Relaxed structures: ZrMo3S7Te

In ZrMo3S7Te, every Zr atom was replaced by Sn or Hf. Each began in the structure of ZrMo3S7Te, and the atoms and the lattice relaxed within its symmetry.

ZrMo3S7Te (P3m1), relaxed in rev-vdW-DF2 (VASP):
{"group": "P3m1", "cell": {"a": 3.305, "c": 24.941}, "sites": [["Mo", "1b", "1/3", "2/3", 0.8824], ["Mo", "1c", "2/3", "1/3", 0.125], ["Mo", "1c", "2/3", "1/3", 0.6152], ["S", "1b", "1/3", "2/3", 0.0639], ["S", "1b", "1/3", "2/3", 0.1862], ["S", "1b", "1/3", "2/3", 0.5557], ["S", "1c", "2/3", "1/3", 0.3052], ["S", "1c", "2/3", "1/3", 0.4375], ["S", "1c", "2/3", "1/3", 0.8212], ["S", "1c", "2/3", "1/3", 0.9436], ["Te", "1b", "1/3", "2/3", 0.6927], ["Zr", "1b", "1/3", "2/3", 0.3715]]}

SnMo3S7Te (P3m1), relaxed in r2SCAN+D3(BJ) (VASP):
{"group": "P3m1", "cell": {"a": 3.318, "c": 24.9}, "sites": [["Mo", "1b", "1/3", "2/3", 0.8825], ["Mo", "1c", "2/3", "1/3", 0.1255], ["Mo", "1c", "2/3", "1/3", 0.6146], ["S", "1b", "1/3", "2/3", 0.065], ["S", "1b", "1/3", "2/3", 0.1862], ["S", "1b", "1/3", "2/3", 0.5555], ["S", "1c", "2/3", "1/3", 0.3058], ["S", "1c", "2/3", "1/3", 0.4372], ["S", "1c", "2/3", "1/3", 0.8219], ["S", "1c", "2/3", "1/3", 0.9431], ["Sn", "1b", "1/3", "2/3", 0.3716], ["Te", "1b", "1/3", "2/3", 0.6911]]}

SnMo3S7Te (P3m1), relaxed in rev-vdW-DF2 (VASP):
{"group": "P3m1", "cell": {"a": 3.323, "c": 24.784}, "sites": [["Mo", "1b", "1/3", "2/3", 0.8822], ["Mo", "1c", "2/3", "1/3", 0.126], ["Mo", "1c", "2/3", "1/3", 0.6141], ["S", "1b", "1/3", "2/3", 0.0647], ["S", "1b", "1/3", "2/3", 0.1874], ["S", "1b", "1/3", "2/3", 0.5542], ["S", "1c", "2/3", "1/3", 0.3046], ["S", "1c", "2/3", "1/3", 0.4387], ["S", "1c", "2/3", "1/3", 0.8209], ["S", "1c", "2/3", "1/3", 0.9436], ["Sn", "1b", "1/3", "2/3", 0.3718], ["Te", "1b", "1/3", "2/3", 0.6917]]}
